Relaxed structures: Cs2ClBr

Biaxial strain was applied to Cs2ClBr in the (001) plane. Positive strain is tensile. The atoms and the rest of the lattice relaxed, so that the only stress is the imposed one.

Cs2ClBr (P4/mmm), relaxed in PBEsol (GPAW):
{"group": "P4/mmm", "cell": {"a": 4.153, "c": 8.325}, "sites": [["Br", "1c", 0.5, 0.5, 0], ["Cl", "1d", 0.5, 0.5, 0.5], ["Cs", "2g", 0, 0, 0.2591]]}

Cs2ClBr (P4/mmm), +1.2% biaxial strain in the (001) plane, relaxed in PBEsol (GPAW):
{"group": "P4/mmm", "cell": {"a": 4.203, "c": 8.277}, "sites": [["Br", "1c", 0.5, 0.5, 0], ["Cl", "1d", 0.5, 0.5, 0.5], ["Cs", "2g", 0, 0, 0.2588]]}

Cs2ClBr (P4/mmm), +2.4% biaxial strain in the (001) plane, relaxed in PBEsol (GPAW):
{"group": "P4/mmm", "cell": {"a": 4.253, "c": 8.236}, "sites": [["Br", "1c", 0.5, 0.5, 0], ["Cl", "1d", 0.5, 0.5, 0.5], ["Cs", "2g", 0, 0, 0.2584]]}

Cs2ClBr (P4/mmm), +3.6% biaxial strain in the (001) plane, relaxed in PBEsol (GPAW):
{"group": "P4/mmm", "cell": {"a": 4.303, "c": 8.201}, "sites": [["Br", "1c", 0.5, 0.5, 0], ["Cl", "1d", 0.5, 0.5, 0.5], ["Cs", "2g", 0, 0, 0.258]]}

Cs2ClBr (P4/mmm), +3.6% biaxial strain in the (001) plane, other dimensions held, relaxed in PBEsol (GPAW):
{"group": "P4/mmm", "cell": {"a": 4.303, "c": 8.325}, "sites": [["Br", "1c", 0.5, 0.5, 0], ["Cl", "1d", 0.5, 0.5, 0.5], ["Cs", "2g", 0, 0, 0.2581]]}
